Crystal record: TiSi3C4 (Amm2)

The starting structure is that of SiC (F-43m), with 1/4 of the Si replaced by Ti in one ordered arrangement.

How was it computed?
We optimised the atoms and lattice with plane-wave r2SCAN in VASP, keeping the symmetry. We then ran the hybrid HSE06 (Quantum ESPRESSO) on the result.

Computing times, on virtual CPUs of a shared Intel Xeon server
Method | k-points | One run
r2SCAN (VASP) | 8×5×5 | not given
GLLB-SC (GPAW) | 8×5×5 | 44 s on 2 CPUs
MVS (VASP) | 8×5×5 | not given
LC-ωPBE (VASP) | 4×3×3 | not given
HSE06 (Quantum ESPRESSO) | 4×3×3 | not given
One run is the wall time to compute the 8-atom cell from scratch, at fixed geometry with those k-points, plus any analysis of its bands, orbitals and charges, which differs between methods.

The HSE06 k-mesh misses a band edge, which was reached by a step of 0.09 eV along the r2SCAN bands. The formation energy's elemental references include diamond-cubic C. A mobility here is the drift mobility that phonons alone allow, with no impurities, defects or alloy disorder; a Hall mobility can be 0.6 to 2 times that. It is from the Boltzmann equation at the r2SCAN geometry, with bands fitted to a separate HSE06 run and spin–orbit coupling added. The phonons and couplings are PBEsol's, as the program for them takes no meta-GGA. The phonons are adjusted to match the speeds of sound and zone-centre vibrations of r2SCAN (VASP), and PBEsol's permittivity is lowered by a rule tuned to measured ones. In tests with r2SCAN the mobility was 0.7 to 1.2 times the highest measured one for the purest crystals (Si, Ge, GaAs and InP). Across 33 crystals this ratio was typically 1.3, as it was with PBEsol, and between 0.8 and 5 in four cases out of five. A change of under about 10% can be numerical. For electrons, two kinds of valley lie so close in energy that HSE06's usual error could change the mobility greatly.

Where are the atoms?
The crystal is orthorhombic (Amm2). Its primitive cell in POSCAR format:
TiSi3C4
1.0
3.1325 0 0
0 3.1574 4.4599
0 -3.1574 4.4599
C Si Ti
4 3 1
Direct
0 0.5062 0.9835
0.5 0.5114 0.5114
0.5 0.9999 0.9999
0 0.9835 0.5062
0.5 0.8748 0.3757
0 0.8741 0.8741
0.5 0.3757 0.8748
0 0.3744 0.3744

What does the calculation predict?
Method | Band gap (eV) | Formation energy (eV/atom) | Volume per atom (Å³) | Electron mobility at 300 K (mean over directions), in cm²/(V s)
r2SCAN | 1.78 | −0.245 | 11.03 | 651
HSE06 | 2.45 | n/a | n/a | n/a

In r2SCAN the gap is indirect; the valence edge is mainly C p and Ti d; the conduction edge is mainly Ti d. LC-ωPBE typically makes a semiconductor's gap 4.5 eV too wide. The hybrid LC-ωPBE in the program VASP disagrees on the band gap, giving 7.40 eV. The tight-binding model GFN1-xTB disagrees on the band gap, giving 0.96 eV.

What is known of its stability?
At 0 K, r2SCAN finds no imaginary vibration at the zone centre.